Tetragonal BaRhRuSn2 from first principles

BaRhRuSn2 was built from BaRhIrSn2 (P4/nmm) by replacing Ir by Ru.

How was it computed?
Structure relaxed by r2SCAN in the program VASP. Also run on that structure: the hybrid HSE06 (our DFT code). Relaxed separately: PBEsol (VASP) and the machine-learned potential SevenNet-l3i5.

Computing times, on virtual CPUs of a shared AMD EPYC server
Method | k-points | One run
r2SCAN (VASP) | 6×6×3 | not given
PBEsol (VASP) | 6×6×3 | not given
MS-B86bl (VASP) | 6×6×3 | not given
SCAN (VASP) | 6×6×3 | not given
HSE06 (our DFT code) | 6×6×3 | 58 s on 6 CPUs
HISS (our DFT code) | 6×6×3 | 63 s on 6 CPUs
SevenNet-l3i5 | n/a | under 1 s on 1 CPU
PBEsol+DMFT (w2dynamics) | 8×8×4 | not given
One run is the wall time to compute the 10-atom cell from scratch, at fixed geometry with those k-points, plus any analysis of its bands, orbitals and charges, which differs between methods. DMFT's k-points and times are for primitive cells, which can have fewer atoms, and one run covers its bands and all the iterations of its loop.

Optical values are for the mean permittivity over polarisations, from direct transitions, broadened by 0.1 eV or more, and lack excitons, local fields and phonons. They have a k-mesh of their own (10×10×6), which can leave them a few per cent off. Free electrons have Gaussian fillings of 0.2 eV here, and an assumed damping of 0.1 eV. In tests on known metals, the reflectance of orange or red light was typically 5 points off, but up to 30 in coloured ones such as copper and gold. In tests on known crystals, the index and extinction at 193 nm were typically 0.1 off, and at times 0.6. HSE06 tends to make a metal's bands too wide and its moments too large, so a GGA is often nearer to measurement. The density of states is a broadened average over interpolated bands, and can be 20% or more from the value at the Fermi level itself. A review of the runs doubts the density of states from r2SCAN (VASP), PBEsol (VASP), MS-B86bl (VASP), SCAN (VASP), HSE06 (our DFT code) and HISS (our DFT code), as the k-mesh, or the interpolation on it, may be too coarse.

What does the calculation predict?
Formation energy (eV/atom): r2SCAN gives −0.394, PBEsol gives −0.359, SevenNet-l3i5 gives −0.392
Volume per atom (Å³): r2SCAN gives 23.36, PBEsol gives 22.66, SevenNet-l3i5 gives 23.71
Reflectance at 589 nm (%): r2SCAN gives 57.7, PBEsol gives 57.8
Refractive index at 589 nm: r2SCAN gives 2.14, PBEsol gives 2.17
Extinction coefficient at 193 nm: r2SCAN gives 1.62, PBEsol gives 1.73
Bulk modulus (GPa): SevenNet-l3i5 gives 83
Density of states at E_F (states/eV per atom): r2SCAN gives 0.68, HSE06 gives 0.50, PBEsol gives 0.70

It has no band gap in r2SCAN, and the states at the Fermi level are mainly Ru d and Rh d. It has none in HSE06 or HISS either. Dynamical mean-field theory (PBEsol+DMFT in w2dynamics; U = 4.5 eV and J = 0.67 eV on Rh d; U = 4.7 eV and J = 0.62 eV on Ru d) describes the paramagnet at 600 K. Such results depend on U and J. The paramagnet is a Fermi liquid. It has a mass enhancement of 1.1 and no large unscreened d moment.

What is known of its stability?
At 0 K, SevenNet-l3i5 finds no imaginary vibration in a supercell of 40 atoms.

Where are the atoms?
The crystal is tetragonal (P4/nmm). Its primitive cell in POSCAR format:
BaRhRuSn2
1.0
4.6126 0 0
0 4.6126 0
0 0 10.9805
Rh Sn Ba Ru
2 4 2 2
Direct
0 0 0
0.5 0.5 0
0 0 0.5
0.5 0.5 0.5
0.5 0 0.8787
0 0.5 0.1213
0.5 0 0.2448
0 0.5 0.7552
0.5 0 0.6291
0 0.5 0.3709